CaCoV2O7 (P21)

The starting structure is that of SrV3O7 (Pmmn), with the V on one of its sites replaced by Co, and Sr replaced by Ca.

Method
VASP relaxed the atoms and the lattice in PBE+U, with PBE PAW potentials (O, Ca_pv, V_pv, Co), a 520 eV cutoff, Gaussian smearing of 0.05 eV, U = 3.25 eV on V d, U = 3.32 eV on Co d and 4×2×4 k-points along the computed cell's own vectors. r2SCAN was run once at that geometry, with no U, from the same starting spins. The spins are collinear and spin–orbit coupling is left out, so no moment has an orbital part. An atom's moment is the part within a sphere round it, so the atoms' moments needn't add up to the cell's. In a test, such moments on V to Ni lay typically 0.2 to 0.4 μB from measured ordered moments. In a test, a search of spin orders like the one below ended with antiparallel spins for three in four known antiferromagnets, and with parallel ones for seven in eight ferromagnets.

Computing times, on virtual CPUs of a shared Intel Xeon server
Method | k-points | Work | Runs | Total CPU time
PBE+U (VASP) | 4×2×4 | 1 cell of 22 atoms, relaxed | 54 | 25 h
r2SCAN (VASP) | 4×2×4 | 1 cell of 22 atoms, fixed geometry | 1 | 62 min
A total includes any relaxation, mostly from another method's geometry, and further runs for band edges, spin states, other properties or references, whose cells and meshes can differ.

The PBE+U formation energy is against the pure elements, each relaxed by the same method but with no U on V or Co. It includes the fitted corrections of Wang et al. (2021) that the Materials Project uses: −0.687 eV for each O, −1.700 eV for each V and −1.638 eV for each Co. In a test on known compounds, such values lay typically 0.05 eV per atom from measured enthalpies, and over 0.18 in one case of ten. It doesn't show whether the crystal is stable against other compounds.

Results
Net spin moment of the 22-atom cell: PBE+U gives 10.00 μB, r2SCAN gives 9.99 μB
Formation energy: PBE+U gives −2.358 eV/atom
Volume: PBE+U gives 13.77 Å³ per atom

In PBE+U the state given has parallel spins, and a gap at the computed k-points. Its spins started with sizes of 3 μB on V and 0.6 μB on Co. The crystal was first relaxed from a start with parallel spins, and two other patterns of signs were then tried at that geometry. The first state was taken further. The nearest other had antiparallel spins that don't cancel, with a net moment of 6.00 μB for this cell, and lay 4 meV per atom of Co or V above it. So small a difference leaves the true order open. While the symmetry was kept, the lowest of these states had partly filled d levels and no gap. So it was relaxed again with no symmetry, which lets the d orbitals fill otherwise. That lowered it by 39 meV per atom, and gave the structure and values here. The orders weren't compared again. Any distortions of under 0.02 Å were then averaged out. The crystal started in the space group Pmmn and ended in P21. That change may belong to this one state at 0 K, and need not be seen in a sample.

Structure
The crystal is monoclinic (P21). Its 22-atom cell in JSON:
{"lattice_angstrom": [[5.295, 0.0, -0.2741], [0.0, 10.499, 0.0], [-0.2773, 0.0, 5.4644]], "species": ["O", "O", "O", "O", "O", "O", "O", "O", "O", "O", "O", "O", "O", "O", "Ca", "Ca", "V", "V", "V", "V", "Co", "Co"], "fractional": [[0.4331, 0.9967, 0.6073], [0.0666, 0.4967, 0.3902], [0.9682, 0.1714, 0.5921], [0.5309, 0.3246, 0.3879], [0.5316, 0.6714, 0.4054], [0.9688, 0.8246, 0.6096], [0.7418, 0.1346, 0.0641], [0.241, 0.3649, 0.9353], [0.7579, 0.6346, 0.9335], [0.2587, 0.8649, 0.0622], [0.7437, 0.3664, 0.9399], [0.2673, 0.1353, 0.0681], [0.756, 0.8664, 0.0576], [0.2324, 0.6353, 0.9294], [0.0551, 0.001, 0.3502], [0.4446, 0.501, 0.6473], [0.5103, 0.2723, 0.1041], [0.5138, 0.726, 0.1203], [0.9859, 0.226, 0.8772], [0.9894, 0.7723, 0.8934], [0.4899, 0.0001, 0.916], [0.0098, 0.5001, 0.0815]]}

Spin moments in μB, in the same order of atoms:
PBE+U: 0.57 0.57 −0.09 0.00 −0.09 0.00 0.05 0.04 0.05 0.04 0.04 0.05 0.04 0.05 0.02 0.02 0.10 1.07 1.07 0.10 2.91 2.91
r2SCAN: 0.63 0.63 −0.10 0.00 −0.10 0.00 0.06 0.05 0.06 0.05 0.05 0.06 0.05 0.06 0.02 0.02 0.13 0.99 0.99 0.13 2.85 2.85